Relaxed structures: La2ZnO2

In La2ZnO2, one O atom in 10 was replaced by C or S. All runs used one cell of 25 atoms, in which the atoms and the lattice relaxed.

La2ZnO2 (I4/mmm), relaxed in r2SCAN+D3(BJ)-ATM:
{"group": "I4/mmm", "cell": {"a": 4.135, "c": 12.685}, "sites": [["La", "4e", 0, 0, 0.3435], ["O", "4d", 0, 0.5, 0.25], ["Zn", "2a", 0, 0, 0]]}

La2ZnO2 (I4/mmm), relaxed in HSE12s:
{"group": "I4/mmm", "cell": {"a": 4.157, "c": 12.857}, "sites": [["La", "4e", 0, 0, 0.3404], ["O", "4d", 0, 0.5, 0.25], ["Zn", "2a", 0, 0, 0]]}

La2ZnO2 (I4/mmm), relaxed in HSE06:
{"group": "I4/mmm", "cell": {"a": 4.158, "c": 12.791}, "sites": [["La", "4e", 0, 0, 0.3413], ["O", "4d", 0, 0.5, 0.25], ["Zn", "2a", 0, 0, 0]]}

C substituting for O in La2ZnO2 (I4/mmm), 1 in 10, relaxed in r2SCAN:
{"group": "I-4", "cell": {"a": 9.352, "c": 12.819}, "sites": [["C", "2d", 0, 0.5, 0.75], ["La", "4e", 0, 0, 0.3423], ["La", "8g", 0.0979, 0.2982, 0.16], ["La", "8g", 0.1006, 0.3012, 0.8393], ["O", "2c", 0, 0.5, 0.25], ["O", "8g", 0.0999, 0.7967, 0.2555], ["O", "8g", 0.1011, 0.8099, 0.7501], ["Zn", "2a", 0, 0, 0], ["Zn", "8g", 0.0946, 0.3144, 0.5055]]}

C substituting for O in La2ZnO2 (I4/mmm), 1 in 10, relaxed in PBEsol:
{"group": "I-4", "cell": {"a": 9.247, "c": 12.61}, "sites": [["C", "2d", 0, 0.5, 0.75], ["La", "4e", 0, 0, 0.3434], ["La", "8g", 0.0978, 0.298, 0.159], ["La", "8g", 0.101, 0.3002, 0.8402], ["O", "2c", 0, 0.5, 0.25], ["O", "8g", 0.0996, 0.7969, 0.2559], ["O", "8g", 0.101, 0.8092, 0.7498], ["Zn", "2a", 0, 0, 0], ["Zn", "8g", 0.0936, 0.317, 0.5071]]}

C substituting for O in La2ZnO2 (I4/mmm), 1 in 10, relaxed in r2SCAN+D3(BJ)-ATM:
{"group": "I-4", "cell": {"a": 9.321, "c": 12.726}, "sites": [["C", "2d", 0, 0.5, 0.75], ["La", "4e", 0, 0, 0.3431], ["La", "8g", 0.0979, 0.2981, 0.1592], ["La", "8g", 0.1008, 0.3011, 0.8401], ["O", "2c", 0, 0.5, 0.25], ["O", "8g", 0.0999, 0.7967, 0.2556], ["O", "8g", 0.1011, 0.8099, 0.7501], ["Zn", "2a", 0, 0, 0], ["Zn", "8g", 0.0949, 0.3141, 0.5057]]}

C substituting for O in La2ZnO2 (I4/mmm), 1 in 10, relaxed in HSE12s:
{"group": "I-4", "cell": {"a": 9.369, "c": 12.942}, "sites": [["C", "2d", 0, 0.5, 0.75], ["La", "4e", 0, 0, 0.3401], ["La", "8g", 0.098, 0.2981, 0.1627], ["La", "8g", 0.1005, 0.3011, 0.8367], ["O", "2c", 0, 0.5, 0.25], ["O", "8g", 0.0996, 0.7966, 0.2558], ["O", "8g", 0.1012, 0.8102, 0.7499], ["Zn", "2a", 0, 0, 0], ["Zn", "8g", 0.0943, 0.3157, 0.5054]]}

C substituting for O in La2ZnO2 (I4/mmm), 1 in 10, relaxed in HSE06:
{"group": "I-4", "cell": {"a": 9.368, "c": 12.901}, "sites": [["C", "2d", 0, 0.5, 0.75], ["La", "4e", 0, 0, 0.3405], ["La", "8g", 0.0981, 0.2981, 0.1621], ["La", "8g", 0.1004, 0.3015, 0.8375], ["O", "2c", 0, 0.5, 0.25], ["O", "8g", 0.0996, 0.7966, 0.2556], ["O", "8g", 0.1012, 0.8101, 0.75], ["Zn", "2a", 0, 0, 0], ["Zn", "8g", 0.0945, 0.3154, 0.5055]]}

S substituting for O in La2ZnO2 (I4/mmm), 1 in 10, relaxed in r2SCAN:
{"group": "I-4", "cell": {"a": 9.427, "c": 12.866}, "sites": [["La", "4e", 0, 0, 0.3428], ["La", "8g", 0.1007, 0.2977, 0.161], ["La", "8g", 0.1083, 0.2743, 0.8494], ["O", "2c", 0, 0.5, 0.25], ["O", "8g", 0.098, 0.7976, 0.2542], ["O", "8g", 0.1039, 0.8057, 0.7447], ["S", "2d", 0, 0.5, 0.75], ["Zn", "2a", 0, 0, 0], ["Zn", "8g", 0.09, 0.3171, 0.5013]]}

S substituting for O in La2ZnO2 (I4/mmm), 1 in 10, relaxed in PBEsol:
{"group": "I-4", "cell": {"a": 9.315, "c": 12.691}, "sites": [["La", "4e", 0, 0, 0.3435], ["La", "8g", 0.1003, 0.2974, 0.1605], ["La", "8g", 0.1079, 0.2742, 0.8496], ["O", "2c", 0, 0.5, 0.25], ["O", "8g", 0.0976, 0.7975, 0.2554], ["O", "8g", 0.1037, 0.8044, 0.7444], ["S", "2d", 0, 0.5, 0.75], ["Zn", "2a", 0, 0, 0], ["Zn", "8g", 0.0898, 0.3196, 0.5023]]}

S substituting for O in La2ZnO2 (I4/mmm), 1 in 10, relaxed in r2SCAN+D3(BJ)-ATM:
{"group": "I-4", "cell": {"a": 9.393, "c": 12.776}, "sites": [["La", "4e", 0, 0, 0.3438], ["La", "8g", 0.1009, 0.2979, 0.1601], ["La", "8g", 0.1085, 0.2745, 0.8501], ["O", "2c", 0, 0.5, 0.25], ["O", "8g", 0.0978, 0.7977, 0.2542], ["O", "8g", 0.1036, 0.8056, 0.745], ["S", "2d", 0, 0.5, 0.75], ["Zn", "2a", 0, 0, 0], ["Zn", "8g", 0.0899, 0.3171, 0.5019]]}

S substituting for O in La2ZnO2 (I4/mmm), 1 in 10, relaxed in HSE12s:
{"group": "I-4", "cell": {"a": 9.452, "c": 12.945}, "sites": [["La", "4e", 0, 0, 0.3402], ["La", "8g", 0.1006, 0.2977, 0.1635], ["La", "8g", 0.1082, 0.2742, 0.8472], ["O", "2c", 0, 0.5, 0.25], ["O", "8g", 0.0979, 0.7975, 0.254], ["O", "8g", 0.1041, 0.8055, 0.7449], ["S", "2d", 0, 0.5, 0.75], ["Zn", "2a", 0, 0, 0], ["Zn", "8g", 0.09, 0.3158, 0.5013]]}

S substituting for O in La2ZnO2 (I4/mmm), 1 in 10, relaxed in HSE06:
{"group": "I-4", "cell": {"a": 9.449, "c": 12.898}, "sites": [["La", "4e", 0, 0, 0.341], ["La", "8g", 0.101, 0.2981, 0.1626], ["La", "8g", 0.1086, 0.2749, 0.8481], ["O", "2c", 0, 0.5, 0.25], ["O", "8g", 0.0978, 0.7977, 0.2533], ["O", "8g", 0.1036, 0.8059, 0.7455], ["S", "2d", 0, 0.5, 0.75], ["Zn", "2a", 0, 0, 0], ["Zn", "8g", 0.09, 0.3168, 0.5014]]}
